Relaxed structures: YAu2Al3

In YAu2Al3, one Al atom in 18 was replaced by Zn, Ge or Sn. All runs used one cell of 36 atoms, in which the atoms and the lattice relaxed.

YAu2Al3 (P6/mmm), relaxed in HSE12s:
{"group": "P6/mmm", "cell": {"a": 5.49, "c": 4.273}, "sites": [["Al", "3g", 0, 0.5, 0.5], ["Au", "2c", "1/3", "2/3", 0], ["Y", "1a", 0, 0, 0]]}

Zn substituting for Al in YAu2Al3 (P6/mmm), 1 in 18, relaxed in r2SCAN:
{"group": "C2/m", "cell": {"a": 16.464, "b": 9.499, "c": 10.135, "beta": 122.79}, "sites": [["Al", "2b", 0, 0.5, 0], ["Al", "4e", 0.25, 0.25, 0], ["Al", "4f", 0.25, 0.25, 0.5], ["Al", "4i", 0.1641, 0.5, 0.4999], ["Al", "4i", 0.1669, 0, 0.0005], ["Al", "8j", 0.0832, 0.2444, 0.5], ["Al", "8j", 0.0835, 0.25, 0.0007], ["Au", "8j", 0.0829, 0.333, 0.2502], ["Au", "8j", 0.084, 0.167, 0.7522], ["Au", "8j", 0.2494, 0.333, 0.7495], ["Y", "4i", 0.0831, 0.5, 0.7493], ["Y", "4i", 0.0832, 0, 0.2486], ["Y", "4i", 0.249, 0.5, 0.2483], ["Zn", "2c", 0, 0, 0.5]]}

Zn substituting for Al in YAu2Al3 (P6/mmm), 1 in 18, relaxed in PBEsol:
{"group": "C2/m", "cell": {"a": 16.382, "b": 9.445, "c": 10.098, "beta": 122.74}, "sites": [["Al", "2b", 0, 0.5, 0], ["Al", "4e", 0.25, 0.25, 0], ["Al", "4f", 0.25, 0.25, 0.5], ["Al", "4i", 0.1634, 0.5, 0.4999], ["Al", "4i", 0.167, 0, 0.0008], ["Al", "8j", 0.0834, 0.2432, 0.5], ["Al", "8j", 0.0836, 0.25, 0.0009], ["Au", "8j", 0.0828, 0.333, 0.2503], ["Au", "8j", 0.084, 0.1667, 0.7522], ["Au", "8j", 0.2493, 0.3329, 0.7494], ["Y", "4i", 0.0831, 0.5, 0.7495], ["Y", "4i", 0.0834, 0, 0.2491], ["Y", "4i", 0.2491, 0.5, 0.2486], ["Zn", "2c", 0, 0, 0.5]]}

Ge substituting for Al in YAu2Al3 (P6/mmm), 1 in 18, relaxed in r2SCAN:
{"group": "C2/m", "cell": {"a": 16.43, "b": 9.54, "c": 10.15, "beta": 122.63}, "sites": [["Al", "2c", 0, 0, 0.5], ["Al", "4e", 0.25, 0.25, 0], ["Al", "4f", 0.25, 0.25, 0.5], ["Al", "4i", 0.1669, 0.5, 0.5005], ["Al", "4i", 0.169, 0, 0.0005], ["Al", "8j", 0.0824, 0.246, 0.0002], ["Al", "8j", 0.0834, 0.2499, 0.5016], ["Au", "8j", 0.0835, 0.1668, 0.7507], ["Au", "8j", 0.0846, 0.328, 0.2546], ["Au", "8j", 0.2499, 0.3325, 0.7502], ["Ge", "2b", 0, 0.5, 0], ["Y", "4i", 0.0819, 0.5, 0.7482], ["Y", "4i", 0.0825, 0, 0.2473], ["Y", "4i", 0.2498, 0.5, 0.252]]}

Ge substituting for Al in YAu2Al3 (P6/mmm), 1 in 18, relaxed in PBEsol:
{"group": "C2/m", "cell": {"a": 16.346, "b": 9.496, "c": 10.109, "beta": 122.59}, "sites": [["Al", "2c", 0, 0, 0.5], ["Al", "4e", 0.25, 0.25, 0], ["Al", "4f", 0.25, 0.25, 0.5], ["Al", "4i", 0.1667, 0.5, 0.5], ["Al", "4i", 0.169, 0, 0.0005], ["Al", "8j", 0.0825, 0.2462, 0.0003], ["Al", "8j", 0.0834, 0.2498, 0.5017], ["Au", "8j", 0.0835, 0.1666, 0.7506], ["Au", "8j", 0.0844, 0.3279, 0.2544], ["Au", "8j", 0.2498, 0.3328, 0.7501], ["Ge", "2b", 0, 0.5, 0], ["Y", "4i", 0.0823, 0.5, 0.75], ["Y", "4i", 0.0827, 0, 0.2477], ["Y", "4i", 0.249, 0.5, 0.2504]]}

Sn substituting for Al in YAu2Al3 (P6/mmm), 1 in 18, relaxed in r2SCAN:
{"group": "C2/m", "cell": {"a": 16.448, "b": 9.619, "c": 10.166, "beta": 122.62}, "sites": [["Al", "2c", 0, 0, 0.5], ["Al", "4e", 0.25, 0.25, 0], ["Al", "4f", 0.25, 0.25, 0.5], ["Al", "4i", 0.1658, 0.5, 0.4984], ["Al", "4i", 0.1746, 0, 0.0008], ["Al", "8j", 0.0822, 0.235, 0.0006], ["Al", "8j", 0.0834, 0.25, 0.5027], ["Au", "8j", 0.0839, 0.1657, 0.751], ["Au", "8j", 0.0849, 0.3215, 0.2567], ["Au", "8j", 0.2494, 0.3336, 0.75], ["Sn", "2b", 0, 0.5, 0], ["Y", "4i", 0.0795, 0.5, 0.7411], ["Y", "4i", 0.0844, 0, 0.2526], ["Y", "4i", 0.2486, 0, 0.7425]]}

Sn substituting for Al in YAu2Al3 (P6/mmm), 1 in 18, relaxed in PBEsol:
{"group": "C2/m", "cell": {"a": 16.367, "b": 9.577, "c": 10.122, "beta": 122.59}, "sites": [["Al", "2c", 0, 0, 0.5], ["Al", "4e", 0.25, 0.25, 0], ["Al", "4f", 0.25, 0.25, 0.5], ["Al", "4i", 0.1655, 0.5, 0.4973], ["Al", "4i", 0.1756, 0, 0.0008], ["Al", "8j", 0.0822, 0.2343, 0.0008], ["Al", "8j", 0.0834, 0.25, 0.5029], ["Au", "8j", 0.0839, 0.1655, 0.751], ["Au", "8j", 0.0846, 0.3209, 0.2563], ["Au", "8j", 0.2492, 0.3341, 0.7497], ["Sn", "2b", 0, 0.5, 0], ["Y", "4i", 0.0799, 0.5, 0.7432], ["Y", "4i", 0.0846, 0, 0.2532], ["Y", "4i", 0.2496, 0, 0.7443]]}

Sn substituting for Al in YAu2Al3 (P6/mmm), 1 in 18, relaxed in HSE12s:
{"group": "C2/m", "cell": {"a": 16.441, "b": 9.614, "c": 10.184, "beta": 122.53}, "sites": [["Al", "2c", 0, 0, 0.5], ["Al", "4e", 0.25, 0.25, 0], ["Al", "4f", 0.25, 0.25, 0.5], ["Al", "4i", 0.1658, 0.5, 0.4983], ["Al", "4i", 0.1753, 0, 0.0008], ["Al", "8j", 0.0821, 0.2343, 0.0005], ["Al", "8j", 0.0834, 0.2501, 0.5027], ["Au", "8j", 0.0838, 0.1657, 0.7509], ["Au", "8j", 0.0848, 0.3214, 0.2566], ["Au", "8j", 0.2493, 0.3335, 0.7499], ["Sn", "2b", 0, 0.5, 0], ["Y", "4i", 0.08, 0.5, 0.7431], ["Y", "4i", 0.0843, 0, 0.2521], ["Y", "4i", 0.2495, 0, 0.7444]]}
